Orthorhombic MnFeIrNi5 from first principles

MnFeIrNi5 was built from MnFeCoNi5 (Pmm2; itself made from Ni3Fe by substitution) by replacing Co by Ir.

The geometry is from PBEsol (Quantum ESPRESSO, 45 Ry cutoff) under symmetry constraints. Values from the machine-learned potential PET-OMat-S follow a separate relaxation.

Computing times, on virtual CPUs of a shared server
Method | k-points | One run
PBEsol (Quantum ESPRESSO) | 10×11×5 | 5.5 min on 16 CPUs
PET-OMat-S | n/a | 1 s on 1 CPU
One run is the wall time to compute the 8-atom cell from scratch, at fixed geometry with those k-points, plus any analysis of its bands, orbitals and charges, which differs between methods.

The density of states is a broadened average over interpolated bands, and can be 20% or more from the value at the Fermi level itself. The formation energy's elemental references include antiferromagnetic fcc Mn. The spins were started parallel, and another order may lie lower.

The crystal is orthorhombic (Pmm2). Its primitive cell in POSCAR format:
MnFeIrNi5
1.0
0 3.5923 0
3.5479 0 0
0 0 -7.0386
Mn Fe Ir Ni
1 1 1 5
Direct
0 0 0.493
0 0 0.0079
0 0.5 0.751
0.5 0 0.7542
0.5 0.5 0.0068
0 0.5 0.2474
0.5 0 0.247
0.5 0.5 0.4927

At 0 K, PET-OMat-S finds no imaginary vibration in a supercell of 32 atoms.

Property | Method and value
Formation energy (eV/atom) | PBEsol gives −0.071, PET-OMat-S gives −0.096
Spin moment per atom (μB) | PBEsol gives 1.11
Volume per atom (Å³) | PBEsol gives 11.21, PET-OMat-S gives 11.67
Bulk modulus (GPa) | PET-OMat-S gives 173
Density of states at E_F (states/eV per atom) | PBEsol gives 1.04

It has no band gap in PBEsol.